Relaxed structures: ZrTiSi2

In ZrTiSi2, one Si atom in 16 (next to 2 Si, 3 Ti and 4 Zr) was replaced by Al, As or In. All runs used one cell of 32 atoms, in which the atoms and the lattice relaxed.

Al substituting for Si (next to 2 Si, 3 Ti and 4 Zr) in ZrTiSi2 (Pmc21), 1 in 16, relaxed in PBEsol:
32
Lattice="0 5.1537 -6.756 0 -5.1504 -6.7535 -7.4145 5.152 -0.0012" pbc="T T T"
Ti 0 -0.639 -12.318
Zr -1.89 1.937 -11.333
Si -1.851 -0.534 -10.424
Si -5.563 4.618 -10.425
Si 0 -1.988 -9.856
Si -3.712 3.172 -9.851
Ti -3.702 0.649 -8.938
Ti 0 0.591 -8.912
Ti -3.712 5.801 -8.939
Zr -1.846 -1.949 -7.942
Zr -5.568 3.203 -7.943
Zr -1.891 3.213 -7.917
Si -5.567 0.542 -7.05
Si -1.847 5.694 -7.051
Si -1.86 0.533 -7.045
Si -5.555 5.685 -7.047
Si -3.71 1.986 -6.472
Si 0 1.995 -6.495
Si -3.705 7.138 -6.473
Si 0 -3.146 -6.437
Ti -3.713 -0.643 -5.565
Ti 0 -0.621 -5.587
Ti -3.701 4.509 -5.566
Zr -5.525 1.936 -4.579
Zr -1.85 1.953 -4.572
Zr -5.564 7.105 -4.573
Si -1.857 -0.533 -3.665
Si -5.557 4.619 -3.667
Al 0 -2.008 -3.085
Si -3.702 3.17 -3.096
Ti 0 0.676 -2.179
Zr -5.524 3.211 -1.162

As substituting for Si (next to 2 Si, 3 Ti and 4 Zr) in ZrTiSi2 (Pmc21), 1 in 16, relaxed in PBEsol:
32
Lattice="0 5.1456 -6.7358 0 -5.1398 -6.7313 -7.4182 5.1427 -0.0022" pbc="T T T"
Ti 0 -0.637 -12.281
Zr -1.862 1.954 -11.29
Si -1.849 -0.52 -10.395
Si -5.569 4.623 -10.397
Si 0 -1.979 -9.811
Si -3.712 3.168 -9.814
Ti 0 0.614 -8.889
Ti -3.701 0.651 -8.909
Ti -3.717 5.794 -8.912
Zr -1.855 -1.943 -7.914
Zr -5.563 3.2 -7.916
Zr -1.866 3.201 -7.907
Si -5.565 0.535 -7.034
Si -1.853 0.531 -7.019
Si -5.565 5.674 -7.021
Si -1.854 5.678 -7.036
Si 0 -3.167 -6.455
Si -3.71 1.979 -6.451
Si -3.708 7.122 -6.453
Si 0 1.979 -6.442
Ti -3.721 -0.64 -5.552
Ti -3.697 4.503 -5.555
Ti 0 -0.649 -5.527
Zr -5.556 1.951 -4.556
Zr -1.856 1.961 -4.554
Zr -5.563 7.104 -4.556
Si -1.91 -0.492 -3.682
Si -5.508 4.651 -3.684
Si -3.706 3.165 -3.08
As 0 -2.037 -3.046
Ti 0 0.633 -2.189
Zr -5.552 3.198 -1.174

In substituting for Si (next to 2 Si, 3 Ti and 4 Zr) in ZrTiSi2 (Pmc21), 1 in 16, relaxed in PBEsol:
32
Lattice="0 5.1715 -6.784 0 -5.1657 -6.7796 -7.4576 5.1686 -0.0022" pbc="T T T"
Ti 0 -0.637 -12.369
Zr -1.946 1.926 -11.406
Si -1.858 -0.533 -10.463
Si -5.599 4.635 -10.465
Si 0 -1.995 -9.897
Si -3.743 3.18 -9.889
Ti -3.713 0.654 -8.969
Ti -3.745 5.822 -8.971
Ti 0 0.524 -8.908
Zr -1.851 -1.956 -7.97
Zr -5.607 3.213 -7.973
Zr -1.95 3.235 -7.912
Si -1.871 0.537 -7.069
Si -5.604 0.553 -7.088
Si -5.587 5.706 -7.071
Si -1.854 5.722 -7.09
Si -3.731 1.981 -6.504
Si 0 2.009 -6.531
Si -3.726 7.15 -6.506
Si 0 -3.154 -6.449
Ti -3.745 -0.648 -5.596
Ti 0 -0.605 -5.628
Ti -3.713 4.52 -5.598
Zr -5.511 1.923 -4.624
Zr -1.856 1.973 -4.602
Zr -5.602 7.142 -4.604
Si -1.924 -0.498 -3.698
Si -5.534 4.671 -3.7
In 0 -2.058 -3.073
Si -3.715 3.177 -3.107
Ti 0 0.713 -2.188
Zr -5.507 3.233 -1.13
